RbAu3AsI (P3m1)

This crystal was modelled from CsAu3NI (P3m1; itself made from CsCu3S2 by substitution) by replacing Cs by Rb, then replacing N by As.

How was it computed?
We optimised the atoms and lattice with plane-wave PBEsol in VASP, keeping the symmetry. For comparison we relaxed it with the machine-learned potential PET-OMat-S.

Computing times, on virtual CPUs of a shared server
Method | k-points | One run
PBEsol (VASP) | 8×8×6 | 4.6 min on 1 CPU
PET-OMat-S | n/a | under 1 s on 1 CPU
One run is the wall time to compute the 6-atom cell from scratch, at fixed geometry with those k-points, plus any analysis of its bands, orbitals and charges, which differs between methods.

Spin-orbit coupling is left out of the properties listed below, though the crystal holds I. The formation energy's elemental references include the I2 molecule.

Where are the atoms?
data_RbAu3AsI
_symmetry_space_group_name_H-M 'P3m1'
_symmetry_Int_Tables_number 156
_cell_length_a 5.894
_cell_length_b 5.894
_cell_length_c 6.261
_cell_angle_alpha 90
_cell_angle_beta 90
_cell_angle_gamma 120
loop_
_atom_site_label
_atom_site_fract_x
_atom_site_fract_y
_atom_site_fract_z
As1 0.3333 0.6667 0.7017
I1 0 0 0.3301
Rb1 0.6667 0.3333 0.5727
Au1 0.1602 0.3204 0.9651

What is known of its stability?
At 0 K, PET-OMat-S finds it unstable against strain.

What does the calculation predict?
Property | PBEsol | PET-OMat-S
Band gap (eV) | 0.15 | n/a
Formation energy (eV/atom) | −0.240 | −0.319
Volume per atom (Å³) | 31.39 | 35.25